Relaxed structures: B3As2Sb

The As and Sb atoms of B3As2Sb were arranged in different patterns on the sites that they share. All patterns used one cell of 12 atoms with 6 of these sites, and the atoms and the lattice relaxed.

B3As2Sb (Cc), relaxed in PBE (VASP):
{"group": "Cc", "cell": {"a": 6.087, "b": 10.551, "c": 6.079, "beta": 109.32}, "sites": [["As", "4a", 0.1233, 0.417, 0.6242], ["As", "4a", 0.1257, 0.2538, 0.1244], ["B", "4a", 0.2304, 0.418, 0.9918], ["B", "4a", 0.2571, 0.2609, 0.4936], ["B", "4a", 0.2631, 0.0946, 0.0155], ["Sb", "4a", 0.1254, 0.0854, 0.6256]]}

B3As2Sb (Cm), relaxed in PBE (VASP):
{"group": "Cm", "cell": {"a": 6.096, "b": 10.558, "c": 6.096, "beta": 109.43}, "sites": [["As", "2a", 0.2888, 0.5, 0.3723], ["As", "2a", 0.2926, 0, 0.8791], ["As", "4b", 0.2921, 0.1642, 0.3727], ["B", "2a", 0.1522, 0.5, 0.0095], ["B", "2a", 0.1678, 0, 0.5041], ["B", "4b", 0.1613, 0.3325, 0.4824], ["B", "4b", 0.1789, 0.1562, 0.0116], ["Sb", "4b", 0.2919, 0.3325, 0.8759]]}
